Relaxed structures: AuCu4Ag2In2

In AuCu4Ag2In2, every Au atom was replaced by Ni or Pd. Each began in the structure of AuCu4Ag2In2, and the atoms and the lattice relaxed within its symmetry.

AuCu4Ag2In2 (C2/m), relaxed in r2SCAN (our DFT code):
{"group": "C2/m", "cell": {"a": 9.27, "b": 3.632, "c": 8.817, "beta": 108.44}, "sites": [["Ag", "4i", 0.0079, 0, 0.662], ["Au", "2a", 0, 0, 0], ["Cu", "4i", 0.1695, 0.5, 0.5425], ["Cu", "4i", 0.1732, 0.5, 0.9032], ["In", "4i", 0.1771, 0.5, 0.2298]]}

AuCu4Ag2In2 (C2/m), relaxed in PBEsol (our DFT code):
{"group": "C2/m", "cell": {"a": 9.166, "b": 3.628, "c": 8.734, "beta": 108.47}, "sites": [["Ag", "4i", 0.007, 0, 0.6623], ["Au", "2a", 0, 0, 0], ["Cu", "4i", 0.1681, 0.5, 0.5431], ["Cu", "4i", 0.1727, 0.5, 0.9021], ["In", "4i", 0.177, 0.5, 0.2301]]}

AuCu4Ag2In2 (C2/m), relaxed in SOGGA (VASP):
{"group": "C2/m", "cell": {"a": 9.112, "b": 3.624, "c": 8.684, "beta": 108.47}, "sites": [["Ag", "4i", 0.006, 0, 0.6623], ["Au", "2a", 0, 0, 0], ["Cu", "4i", 0.1677, 0.5, 0.5443], ["Cu", "4i", 0.1719, 0.5, 0.9008], ["In", "4i", 0.1767, 0.5, 0.2298]]}

AuCu4Ag2In2 (C2/m), relaxed in HSE06 (our DFT code):
{"group": "C2/m", "cell": {"a": 9.355, "b": 3.652, "c": 8.908, "beta": 108.53}, "sites": [["Ag", "4i", 0.009, 0, 0.663], ["Au", "2a", 0, 0, 0], ["Cu", "4i", 0.1693, 0.5, 0.5431], ["Cu", "4i", 0.1721, 0.5, 0.902], ["In", "4i", 0.1753, 0.5, 0.2287]]}

NiCu4Ag2In2 (C2/m), relaxed in PBEsol (our DFT code):
{"group": "C2/m", "cell": {"a": 9.427, "b": 3.258, "c": 8.946, "beta": 109.08}, "sites": [["Ag", "4i", 0.0128, 0, 0.6646], ["Cu", "4i", 0.162, 0.5, 0.9081], ["Cu", "4i", 0.1747, 0.5, 0.5455], ["In", "4i", 0.1686, 0.5, 0.2132], ["Ni", "2a", 0, 0, 0]]}

NiCu4Ag2In2 (C2/m), relaxed in SOGGA (VASP):
{"group": "C2/m", "cell": {"a": 9.397, "b": 3.244, "c": 8.909, "beta": 109.01}, "sites": [["Ag", "4i", 0.0123, 0, 0.6647], ["Cu", "4i", 0.1621, 0.5, 0.9073], ["Cu", "4i", 0.1741, 0.5, 0.5457], ["In", "4i", 0.1688, 0.5, 0.2135], ["Ni", "2a", 0, 0, 0]]}

NiCu4Ag2In2 (C2/m), relaxed in HSE06 (our DFT code):
{"group": "C2/m", "cell": {"a": 9.595, "b": 3.28, "c": 9.151, "beta": 109.36}, "sites": [["Ag", "4i", 0.0108, 0, 0.6625], ["Cu", "4i", 0.1602, 0.5, 0.9067], ["Cu", "4i", 0.178, 0.5, 0.5506], ["In", "4i", 0.1664, 0.5, 0.2086], ["Ni", "2a", 0, 0, 0]]}

PdCu4Ag2In2 (C2/m), relaxed in PBEsol (our DFT code):
{"group": "C2/m", "cell": {"a": 9.145, "b": 3.568, "c": 8.73, "beta": 109.3}, "sites": [["Ag", "4i", 0.0088, 0, 0.6628], ["Cu", "4i", 0.1719, 0.5, 0.5454], ["Cu", "4i", 0.1721, 0.5, 0.901], ["In", "4i", 0.1697, 0.5, 0.2214], ["Pd", "2a", 0, 0, 0]]}

PdCu4Ag2In2 (C2/m), relaxed in SOGGA (VASP):
{"group": "C2/m", "cell": {"a": 9.099, "b": 3.564, "c": 8.676, "beta": 109.2}, "sites": [["Ag", "4i", 0.0079, 0, 0.6628], ["Cu", "4i", 0.1712, 0.5, 0.5463], ["Cu", "4i", 0.1715, 0.5, 0.9], ["In", "4i", 0.1699, 0.5, 0.2215], ["Pd", "2a", 0, 0, 0]]}

PdCu4Ag2In2 (C2/m), relaxed in HSE06 (our DFT code) (doubtful: it relaxed to a cell whose proportions differ from the given one's by over 8%):
{"group": "C2/m", "cell": {"a": 9.618, "b": 3.423, "c": 9.073, "beta": 109.04}, "sites": [["Ag", "4i", 0.0113, 0, 0.663], ["Cu", "4i", 0.1697, 0.5, 0.9027], ["Cu", "4i", 0.1743, 0.5, 0.5455], ["In", "4i", 0.1714, 0.5, 0.2196], ["Pd", "2a", 0, 0, 0]]}

NiCu4Ag2In2 (C2/m), held on the lattice of AuCu4Ag2In2, relaxed in r2SCAN (our DFT code):
{"group": "C2/m", "cell": {"a": 9.27, "b": 3.632, "c": 8.818, "beta": 108.43}, "sites": [["Ag", "4i", 0.015, 0, 0.6649], ["Cu", "4i", 0.1701, 0.5, 0.9067], ["Cu", "4i", 0.1774, 0.5, 0.546], ["In", "4i", 0.1593, 0.5, 0.2103], ["Ni", "2a", 0, 0, 0]]}

NiCu4Ag2In2 (C2/m), held on the lattice of AuCu4Ag2In2, relaxed in PBEsol (our DFT code):
{"group": "C2/m", "cell": {"a": 9.163, "b": 3.63, "c": 8.733, "beta": 108.48}, "sites": [["Ag", "4i", 0.0137, 0, 0.6654], ["Cu", "4i", 0.1701, 0.5, 0.9054], ["Cu", "4i", 0.1748, 0.5, 0.5457], ["In", "4i", 0.16, 0.5, 0.2112], ["Ni", "2a", 0, 0, 0]]}

NiCu4Ag2In2 (C2/m), held on the lattice of AuCu4Ag2In2, relaxed in SOGGA (VASP):
{"group": "C2/m", "cell": {"a": 9.112, "b": 3.624, "c": 8.685, "beta": 108.47}, "sites": [["Ag", "4i", 0.0122, 0, 0.6653], ["Cu", "4i", 0.1699, 0.5, 0.9039], ["Cu", "4i", 0.1739, 0.5, 0.5469], ["In", "4i", 0.1605, 0.5, 0.2114], ["Ni", "2a", 0, 0, 0]]}

NiCu4Ag2In2 (C2/m), held on the lattice of AuCu4Ag2In2, relaxed in HSE06 (our DFT code):
{"group": "C2/m", "cell": {"a": 9.356, "b": 3.652, "c": 8.907, "beta": 108.52}, "sites": [["Ag", "4i", 0.0137, 0, 0.6646], ["Cu", "4i", 0.1688, 0.5, 0.9041], ["Cu", "4i", 0.1784, 0.5, 0.5496], ["In", "4i", 0.1571, 0.5, 0.207], ["Ni", "2a", 0, 0, 0]]}
